Relaxed structures: RhGe

One point defect at a time was put into RhGe: Ge vacancy; Ge-on-Rh antisite. The perfect cell has 32 atoms. Its lattice was held, and the atoms relaxed.

A neutral Ge vacancy in RhGe (P213), 32-atom cell, relaxed in r2SCAN:
{"group": "R3", "cell": {"a": 13.875, "c": 8.497}, "sites": [["Ge", "9b", 0.023, 0.8185, 0.4846], ["Ge", "9b", 0.0249, 0.3906, 0.1365], ["Ge", "9b", 0.0301, 0.8928, 0.1389], ["Ge", "9b", 0.1619, 0.8244, 0.9172], ["Ge", "9b", 0.1836, 0.1322, 0.7916], ["Rh", "3a", 0, 0, 0.8965], ["Rh", "9b", 0.0026, 0.4951, 0.8701], ["Rh", "9b", 0.0077, 0.6412, 0.3833], ["Rh", "9b", 0.0464, 0.2109, 0.7118], ["Rh", "9b", 0.1311, 0.0064, 0.3686], ["Rh", "9b", 0.1726, 0.4561, 0.7024]]}

A neutral Ge vacancy in RhGe (P213), 32-atom cell, relaxed in PBEsol:
{"group": "R3", "cell": {"a": 13.701, "c": 8.39}, "sites": [["Ge", "9b", 0.0239, 0.3889, 0.1359], ["Ge", "9b", 0.0261, 0.8187, 0.4808], ["Ge", "9b", 0.0267, 0.8896, 0.1386], ["Ge", "9b", 0.1638, 0.8274, 0.9214], ["Ge", "9b", 0.1865, 0.135, 0.7917], ["Rh", "3a", 0, 0, 0.8967], ["Rh", "9b", 0.0001, 0.6344, 0.3794], ["Rh", "9b", 0.0027, 0.4966, 0.8824], ["Rh", "9b", 0.0484, 0.2085, 0.7085], ["Rh", "9b", 0.1334, 0.0121, 0.3667], ["Rh", "9b", 0.165, 0.4544, 0.6996]]}

A neutral Ge-on-Rh antisite in RhGe (P213), 32-atom cell, relaxed in r2SCAN:
{"group": "R3", "cell": {"a": 13.875, "c": 8.497}, "sites": [["Ge", "3a", 0, 0, 0.0889], ["Ge", "3a", 0, 0, 0.4031], ["Ge", "9b", 0.0228, 0.3893, 0.6403], ["Ge", "9b", 0.0277, 0.8071, 0.9741], ["Ge", "9b", 0.0289, 0.8821, 0.6511], ["Ge", "9b", 0.1659, 0.8301, 0.4161], ["Ge", "9b", 0.1855, 0.7246, 0.9566], ["Rh", "9b", 0.0027, 0.1283, 0.877], ["Rh", "9b", 0.0427, 0.6999, 0.1994], ["Rh", "9b", 0.0472, 0.2086, 0.2126], ["Rh", "9b", 0.1637, 0.3371, 0.7067], ["Rh", "9b", 0.1787, 0.4668, 0.202]]}

A neutral Ge-on-Rh antisite in RhGe (P213), 32-atom cell, relaxed in PBEsol:
{"group": "R3", "cell": {"a": 13.701, "c": 8.39}, "sites": [["Ge", "3a", 0, 0, 0.0844], ["Ge", "3a", 0, 0, 0.4022], ["Ge", "9b", 0.0007, 0.5, 0.0873], ["Ge", "9b", 0.0198, 0.3866, 0.6394], ["Ge", "9b", 0.0245, 0.8799, 0.6509], ["Ge", "9b", 0.0281, 0.81, 0.9719], ["Ge", "9b", 0.1831, 0.7238, 0.9592], ["Rh", "9b", 0.0468, 0.6973, 0.1982], ["Rh", "9b", 0.0504, 0.1984, 0.2074], ["Rh", "9b", 0.1326, 0.0099, 0.8694], ["Rh", "9b", 0.1625, 0.3353, 0.7219], ["Rh", "9b", 0.1656, 0.4593, 0.199]]}
